Computed properties of Nb3Au4 (I4/mmm)

This crystal was derived from Ta3Pt4 (I4/mmm) by replacing Ta by Nb, then replacing Pt by Au.

Structure relaxed by r2SCAN in the program VASP. Relaxed separately: PBEsol (VASP), the machine-learned potential MACE-MPA-0 and SG4 (VASP).

Computing times, on virtual CPUs of a shared Intel Xeon server
Method | k-points | One run
r2SCAN (VASP) | 11×11×11 | 3.9 min on 8 CPUs
PBEsol (VASP) | 11×11×11 | 2.1 min on 2 CPUs
SG4 (VASP) | 11×11×11 | 3.4 min on 2 CPUs
MACE-MPA-0 | n/a | under 1 s on 1 CPU
One run is the wall time to compute the 7-atom cell from scratch, at fixed geometry with those k-points, plus any analysis of its bands, orbitals and charges, which differs between methods.

A machine-learned potential finds that this structure, once disturbed, distorts and gains at least 10 meV per atom. SG4 is a GGA for solids, built on the semiclassical atom's expansion to fourth order. The density of states is a broadened average over interpolated bands, and can be 20% or more from the value at the Fermi level itself.

The crystal is tetragonal (I4/mmm). Its primitive cell in fractional coordinates:
a, b, c = 3.451, 3.451, 10.628 Å; α, β, γ = 99.34°, 80.66°, 90°
Nb 0 0 0
Nb 0.286 0.714 0.428
Nb 0.714 0.286 0.572
Au 0.1412 0.8588 0.7175
Au 0.8588 0.1412 0.2825
Au 0.4289 0.5711 0.1422
Au 0.5711 0.4289 0.8578

Method | Formation energy (eV/atom) | Volume per atom (Å³) | Density of states at E_F (states/eV per atom)
r2SCAN | −0.119 | 17.59 | 0.72
PBEsol | −0.129 | 17.15 | 0.74
MACE-MPA-0 | −0.070 | 17.92 | n/a
SG4 | n/a | 17.11 | 0.75

It has no band gap in r2SCAN, and the states at the Fermi level are mainly Nb d.

At 0 K, MACE-MPA-0 finds almost no stiffness against one strain.